Relaxed structures: CaY2Cu

One point defect at a time was put into CaY2Cu: Cu vacancy; Y interstitial. The perfect cell has 32 atoms. Its lattice was held, and the atoms relaxed.

CaY2Cu (P4/mmm), relaxed in PBEsol:
{"group": "P4/mmm", "cell": {"a": 3.49, "c": 9.124}, "sites": [["Ca", "1a", 0, 0, 0], ["Cu", "1b", 0, 0, 0.5], ["Y", "2h", 0.5, 0.5, 0.3227]]}

A neutral Cu vacancy in CaY2Cu (P4/mmm), 32-atom cell, relaxed in r2SCAN:
{"group": "I4/mmm", "cell": {"a": 9.992, "c": 18.705}, "sites": [["Ca", "4d", 0, 0.5, 0.25], ["Ca", "4e", 0, 0, 0.2499], ["Ca", "8f", 0.25, 0.25, 0.25], ["Cu", "2b", 0, 0, 0.5], ["Cu", "4c", 0, 0.5, 0], ["Cu", "8h", 0.2482, 0.2482, 0], ["Y", "16n", 0, 0.2498, 0.0873], ["Y", "16n", 0, 0.2508, 0.4124]]}

A neutral Cu vacancy in CaY2Cu (P4/mmm), 32-atom cell, relaxed in PBEsol:
{"group": "I4/mmm", "cell": {"a": 9.872, "c": 18.248}, "sites": [["Ca", "4d", 0, 0.5, 0.25], ["Ca", "4e", 0, 0, 0.25], ["Ca", "8f", 0.25, 0.25, 0.25], ["Cu", "2b", 0, 0, 0.5], ["Cu", "4c", 0, 0.5, 0], ["Cu", "8h", 0.248, 0.248, 0], ["Y", "16n", 0, 0.2496, 0.0886], ["Y", "16n", 0, 0.2509, 0.4113]]}

A neutral Y interstitial in CaY2Cu (P4/mmm), 32-atom cell, relaxed in r2SCAN:
33
Lattice="-7.0658 7.0658 0 -7.0658 -7.0658 0 7.0658 0 9.3527" pbc="T T T"
Ca -7.082 -0.016 0.039
Ca -3.523 -3.523 0.074
Ca -3.521 3.545 0.074
Ca -7.054 -3.692 0.174
Ca -10.758 0.012 0.174
Ca -3.419 0.012 0.163
Ca -7.054 3.647 0.163
Cu 0.022 0.022 2.117
Y -1.903 -1.903 3.045
Y -5.139 -5.139 3.069
Y -8.782 -1.716 3.096
Y -5.348 -1.711 3.095
Y -8.777 1.718 3.095
Y -5.353 1.713 3.095
Y -1.918 1.911 3.057
Y -5.155 5.148 3.057
Cu -3.518 -3.518 4.809
Cu -0.006 -3.365 4.763
Cu -7.071 -0.006 4.813
Cu -3.365 -0.006 4.763
Y 0.011 0.011 4.814
Cu 3.367 -0.007 4.769
Cu -0.006 3.367 4.769
Cu -3.533 3.533 4.809
Y -1.777 -5.288 6.298
Y -5.288 -1.777 6.298
Y -5.294 1.772 6.299
Y -1.782 5.284 6.298
Y -1.89 -1.89 6.579
Y 1.889 -1.9 6.584
Y -1.9 1.889 6.584
Y 1.899 1.899 6.589
Ca -7.091 -0.025 8.834

A neutral Y interstitial in CaY2Cu (P4/mmm), 32-atom cell, relaxed in PBEsol:
33
Lattice="-6.9806 6.9806 0 -6.9806 -6.9806 0 6.9806 0 9.1242" pbc="T T T"
Ca -6.991 -0.011 0.016
Ca -3.485 -3.485 0.098
Ca -3.482 3.498 0.098
Ca -6.972 -3.657 0.163
Ca -10.638 0.008 0.163
Ca -3.358 0.008 0.152
Ca -6.972 3.623 0.152
Cu 0.019 0.019 2.052
Y -5.094 -5.094 3.006
Y -1.865 -1.865 2.981
Y -8.679 -1.699 2.99
Y -5.28 -1.694 2.987
Y -8.674 1.7 2.987
Y -5.285 1.696 2.986
Y -1.879 1.873 2.994
Y -5.108 5.101 2.994
Cu -0.007 -3.349 4.649
Cu -3.349 -0.007 4.649
Cu -3.475 -3.475 4.673
Cu -6.985 -0.004 4.673
Cu 3.351 -0.007 4.655
Cu -0.007 3.351 4.655
Cu -3.49 3.491 4.674
Y 0.009 0.009 4.774
Y -1.765 -5.216 6.147
Y -5.216 -1.765 6.147
Y -5.22 1.76 6.146
Y -1.769 5.212 6.149
Y -1.874 -1.874 6.449
Y 1.872 -1.883 6.452
Y -1.883 1.872 6.452
Y 1.882 1.882 6.455
Ca -6.998 -0.018 8.555
